Crystal record: MgRhCu2 (I-4m2)

MgRhCu2 was modelled from MgAgCu2 (I-4m2) by replacing Ag by Rh.

Structure relaxed by r2SCAN in our DFT code. Relaxed separately: PBEsol (our DFT code).

Computing times, on virtual CPUs of a shared AMD EPYC server
Method | k-points | One run
r2SCAN (our DFT code) | 14×14×14 | 90 s on 1 CPU
PBEsol (our DFT code) | 14×14×14 | 59 s on 1 CPU
rSCAN (VASP) | 14×14×14 | not given
mTASK (VASP) | 14×14×14 | not given
HSE06 (our DFT code) | 11×11×11 | 52 s on 8 CPUs
PBEsol+DMFT (w2dynamics) | 16×16×16 | not given
One run is the wall time to compute the 4-atom cell from scratch, at fixed geometry with those k-points, plus any analysis of its bands, orbitals and charges, which differs between methods. DMFT's k-points and times are for primitive cells, which can have fewer atoms, and one run covers its bands and all the iterations of its loop.

The plasma energy is the unscreened one, from the bands' slopes on the Fermi surface, which was sampled on a fine grid of its own, and not on the k-mesh. It is not the plasmon's energy, which is shifted by transitions between bands. Among metals that have been measured, Drude fits to optical data mostly come within 10% of such values for simple and noble metals. They are up to about 40% lower for transition metals and their compounds, and lower still for strongly correlated ones. The mean over directions is a root mean square. The resistivity is only the part that phonons cause in a perfect, ordered crystal, by the Boltzmann equation with harmonic phonons and no thermal expansion. In tests, half of 74 compounds measured 1.1 to 2 times r2SCAN's value, or 1.2 to 2.1 times PBEsol's, in part from their defects. A quarter measured more, carbides often several times as much, and a few about a third less than was computed. The mean over directions is the inverse of the mean conductivity, and is near a polycrystal's value.

The crystal is tetragonal (I-4m2). Its primitive cell in JSON:
{"lattice_angstrom": [[-1.9218, 1.9218, 3.5978], [1.9218, -1.9218, 3.5978], [1.9218, 1.9218, -3.5978]], "species": ["Mg", "Cu", "Cu", "Rh"], "fractional": [[0.0, 0.0, 0.0], [0.5, 0.5, 0.0], [0.25, 0.75, 0.5], [0.75, 0.25, 0.5]]}

Property | Method and value
Formation energy (eV/atom) | r2SCAN gives −0.149, PBEsol gives −0.125
Volume per atom (Å³) | r2SCAN gives 13.29, PBEsol gives 13.15
Resistivity from phonons at 300 K (mean over directions), in μΩ cm | r2SCAN gives 7.83, PBEsol gives 7.99
Drude plasma energy (mean over directions), in eV | r2SCAN gives 5.38, PBEsol gives 5.26

It has no band gap in r2SCAN. It has none in HSE06 either. Dynamical mean-field theory (PBEsol+DMFT in w2dynamics; U = 4.5 eV and J = 0.67 eV on Rh d) describes the paramagnet at 600 K. Such results depend on U and J. The paramagnet is a Fermi liquid. It has a mass enhancement of 1.1 and no large unscreened d moment.

At 0 K, r2SCAN finds no imaginary vibration in a supercell of 500 atoms.